Relaxed structures: CuHg2GaSe4

In CuHg2GaSe4, every Se atom was replaced by S or Te. Each began in the structure of CuHg2GaSe4, and the atoms and the lattice relaxed within its symmetry.

CuHg2GaSe4 (I-4), relaxed in PBEsol:
{"group": "I-4", "cell": {"a": 5.88, "c": 11.504}, "sites": [["Cu", "2a", 0, 0, 0], ["Ga", "2c", 0, 0.5, 0.25], ["Hg", "2b", 0, 0, 0.5], ["Hg", "2d", 0, 0.5, 0.75], ["Se", "8g", 0.2127, 0.2468, 0.1224]]}

CuHg2GaS4 (I-4), relaxed in PBEsol:
{"group": "I-4", "cell": {"a": 5.612, "c": 10.924}, "sites": [["Cu", "2a", 0, 0, 0], ["Ga", "2c", 0, 0.5, 0.25], ["Hg", "2b", 0, 0, 0.5], ["Hg", "2d", 0, 0.5, 0.75], ["S", "8g", 0.2089, 0.2482, 0.1232]]}

CuHg2GaS4 (I-4), held on the lattice of CuHg2GaSe4, relaxed in r2SCAN:
{"group": "I-4", "cell": {"a": 5.928, "c": 11.556}, "sites": [["Cu", "2a", 0, 0, 0], ["Ga", "2c", 0, 0.5, 0.25], ["Hg", "2b", 0, 0, 0.5], ["Hg", "2d", 0, 0.5, 0.75], ["S", "8g", 0.2067, 0.2541, 0.1257]]}

CuHg2GaS4 (I-4), held on the lattice of CuHg2GaSe4, relaxed in PBEsol:
{"group": "I-4", "cell": {"a": 5.88, "c": 11.504}, "sites": [["Cu", "2a", 0, 0, 0], ["Ga", "2c", 0, 0.5, 0.25], ["Hg", "2b", 0, 0, 0.5], ["Hg", "2d", 0, 0.5, 0.75], ["S", "8g", 0.2082, 0.2505, 0.1241]]}
